Crystal record: InAl3Se6 (Cm)

This crystal was modelled from InGa3O6 (Cm; itself made from Ga2O3 by substitution) by replacing Ga by Al, then replacing O by Se.

r2SCAN: meta-GGA DFT (VASP), gave the structure
HSE06@PBE: hybrid DFT (GPAW), at the r2SCAN geometry
PBEsol: plane-wave DFT (VASP), relaxed for itself

Computing times, on virtual CPUs of a shared server
Method | k-points | One run
r2SCAN (VASP) | 7×4×7 | not given
r2SCAN (GPAW) | 7×4×7 | 16 min on 8 CPUs
PBEsol (VASP) | 7×4×7 | not given
mBJ (VASP) | 7×4×7 | not given
HSE06@PBE (GPAW) | 4×2×4 | 7.7 min on 4 CPUs
One run is the wall time to compute the 10-atom cell from scratch, at fixed geometry with those k-points, plus any analysis of its bands, orbitals and charges, which differs between methods.

The crystal is monoclinic (Cm). Its primitive cell in extended XYZ format, in Å:
10
Lattice="0 0 3.8653 -7.4525 -0.0023 0 1.7489 -8.2436 -1.9326" pbc="T T T"
Se -0.286 -8.223 0
Se -5.74 -0.157 1.933
Se -3.53 -2.767 0
Se -1.93 -5.339 1.933
Se -5.648 -5.318 1.933
Se -0.166 -2.853 0
Al -1.757 -2.535 1.933
Al -5.624 -1.509 0
Al -0.008 -6.857 1.933
In -3.828 -5.672 0

In has 6 Se at 2.68 to 2.92 Å.

Property | Method and value
Band gap (eV) | r2SCAN gives 1.13, HSE06@PBE gives 1.41, PBEsol gives 0.90
Formation energy (eV/atom) | r2SCAN gives −0.863, PBEsol gives −0.689
Volume per atom (Å³) | r2SCAN gives 23.75, PBEsol gives 23.28
Harmonic-mean electron mass (m_e) | PBEsol gives 0.138

In r2SCAN the gap is nearly direct; the valence edge is mainly Se p; the conduction edge is mainly Se s, In s and Al s. Local-orbital LDA in the program SIESTA disagrees on the band gap, giving 0.37 eV.

At 0 K, the machine-learned potential MACE-MPA-0 finds no imaginary vibration in a supercell of 20 atoms.